Computed properties of Ag5In2Sn (I4/mmm)

The starting structure is a calculated one from the Alexandria database (agm005841459).

Method
We optimised the atoms and lattice with plane-wave r2SCAN in VASP, keeping the symmetry. We then ran RPA@r2SCAN (VASP) on the result. For comparison we relaxed it with PBEsol (VASP) and the machine-learned potential PET-OMat-S.

Computing times, on virtual CPUs of a shared Intel Xeon server
Method | k-points | One run
r2SCAN (VASP) | 7×7×7 | not given
r2SCAN (GPAW) | 7×7×7 | 4.1 min on 8 CPUs
PBEsol (VASP) | 7×7×7 | not given
MS-B86bl (VASP) | 7×7×7 | not given
RPA@r2SCAN (VASP) | n/a | not given
PET-OMat-S | n/a | under 1 s on 1 CPU
One run is the wall time to compute the 8-atom cell from scratch, at fixed geometry with those k-points, plus any analysis of its bands, orbitals and charges, which differs between methods. The RPA's time for a cell covers about twenty starts of its program, on the primitive cell and several k-meshes, which count as one run.

A machine-learned potential finds that this structure, once disturbed, distorts and gains at least 33 meV per atom. The RPA's numerical error is about 5 meV per atom in a crystal with a clear gap and 15 in one without, or at times three times that, so it doesn't resolve smaller differences. The density of states is a broadened average over interpolated bands, and can be 20% or more from the value at the Fermi level itself.

Structure
data_Ag5In2Sn
_symmetry_space_group_name_H-M 'I4/mmm'
_symmetry_Int_Tables_number 139
_cell_length_a 7.19
_cell_length_b 7.19
_cell_length_c 6.124
_cell_angle_alpha 90
_cell_angle_beta 90
_cell_angle_gamma 90
loop_
_atom_site_label
_atom_site_fract_x
_atom_site_fract_y
_atom_site_fract_z
Ag1 0 0 0
Ag2 0.25 0.25 0.25
In1 0 0.5 0
Sn1 0 0 0.5

Properties
Formation energy (eV/atom): r2SCAN gives 0.051, PBEsol gives 0.011, RPA@r2SCAN gives 0.031, PET-OMat-S gives 0.016
Volume per atom (Å³): r2SCAN gives 19.78, PBEsol gives 19.07, PET-OMat-S gives 20.58
Density of states at E_F (states/eV per atom): r2SCAN gives 0.31, PBEsol gives 0.31

It has no band gap in r2SCAN.

Stability
At 0 K, PET-OMat-S finds it unstable, with imaginary vibration at the zone centre (down to 42i cm⁻¹). In r2SCAN it is unstable against its elements.